Relaxed structures: La3NbO7

Biaxial strain was applied to La3NbO7 in the (001) plane. Positive strain is tensile. The atoms and the rest of the lattice relaxed, so that the only stress is the imposed one.

La3NbO7 (Cmcm), -1.2% biaxial strain in the (001) plane, relaxed in r2SCAN (VASP):
{"group": "Cmcm", "cell": {"a": 11.049, "b": 7.465, "c": 7.843}, "sites": [["La", "4a", 0, 0, 0], ["La", "8g", 0.2254, 0.3014, 0.25], ["Nb", "4b", 0, 0.5, 0], ["O", "4c", 0, 0.4358, 0.25], ["O", "8g", 0.1292, 0.0255, 0.25], ["O", "16h", 0.1251, 0.313, 0.5337]]}

La3NbO7 (Cmcm), -1.2% biaxial strain in the (001) plane, relaxed in PBEsol (Quantum ESPRESSO):
{"group": "Cmcm", "cell": {"a": 10.978, "b": 7.404, "c": 7.809}, "sites": [["La", "4a", 0, 0, 0], ["La", "8g", 0.2247, 0.3022, 0.75], ["Nb", "4b", 0, 0.5, 0], ["O", "4c", 0, 0.4356, 0.75], ["O", "8g", 0.1288, 0.0256, 0.75], ["O", "16h", 0.1255, 0.3114, 0.0338]]}

La3NbO7 (Cmcm), -2.4% biaxial strain in the (001) plane, relaxed in r2SCAN (VASP):
{"group": "Cmcm", "cell": {"a": 10.915, "b": 7.375, "c": 7.914}, "sites": [["La", "4a", 0, 0, 0], ["La", "8g", 0.2249, 0.3022, 0.75], ["Nb", "4b", 0, 0.5, 0], ["O", "4c", 0, 0.4374, 0.75], ["O", "8g", 0.1283, 0.0254, 0.75], ["O", "16h", 0.1258, 0.3111, 0.0328]]}

La3NbO7 (Cmcm), -2.4% biaxial strain in the (001) plane, relaxed in PBEsol (Quantum ESPRESSO):
{"group": "Cmcm", "cell": {"a": 10.845, "b": 7.314, "c": 7.881}, "sites": [["La", "4a", 0, 0, 0], ["La", "8g", 0.2242, 0.303, 0.25], ["Nb", "4b", 0, 0.5, 0], ["O", "4c", 0, 0.4374, 0.25], ["O", "8g", 0.1277, 0.0254, 0.25], ["O", "16h", 0.1262, 0.3095, 0.5329]]}

La3NbO7 (Cmcm), -3.6% biaxial strain in the (001) plane, relaxed in r2SCAN (VASP):
{"group": "Cmcm", "cell": {"a": 10.781, "b": 7.284, "c": 7.992}, "sites": [["La", "4a", 0, 0, 0], ["La", "8g", 0.2245, 0.3029, 0.25], ["Nb", "4b", 0, 0.5, 0], ["O", "4c", 0, 0.4392, 0.25], ["O", "8g", 0.1272, 0.0251, 0.25], ["O", "16h", 0.1265, 0.3093, 0.5319]]}

La3NbO7 (Cmcm), -3.6% biaxial strain in the (001) plane, relaxed in PBEsol (Quantum ESPRESSO):
{"group": "Cmcm", "cell": {"a": 10.711, "b": 7.224, "c": 7.96}, "sites": [["La", "4a", 0, 0, 0], ["La", "8g", 0.2239, 0.3032, 0.25], ["Nb", "4b", 0, 0.5, 0], ["O", "4c", 0, 0.4402, 0.25], ["O", "8g", 0.1266, 0.0248, 0.25], ["O", "16h", 0.127, 0.3076, 0.5316]]}

La3NbO7 (Cmcm), -3.6% biaxial strain in the (001) plane, other dimensions held, relaxed in r2SCAN (VASP):
{"group": "Cmcm", "cell": {"a": 10.781, "b": 7.284, "c": 7.778}, "sites": [["La", "4a", 0, 0, 0], ["La", "8g", 0.2244, 0.3087, 0.25], ["Nb", "4b", 0, 0.5, 0], ["O", "4c", 0, 0.4305, 0.25], ["O", "8g", 0.1274, 0.0298, 0.25], ["O", "16h", 0.1268, 0.3114, 0.538]]}

La3NbO7 (Cmcm), -3.6% biaxial strain in the (001) plane, other dimensions held, relaxed in PBEsol (Quantum ESPRESSO):
{"group": "Cmcm", "cell": {"a": 10.711, "b": 7.224, "c": 7.743}, "sites": [["La", "4a", 0, 0, 0], ["La", "8g", 0.2237, 0.3096, 0.25], ["Nb", "4b", 0, 0.5, 0], ["O", "4c", 0, 0.4303, 0.25], ["O", "8g", 0.1269, 0.0299, 0.25], ["O", "16h", 0.1272, 0.3098, 0.5381]]}
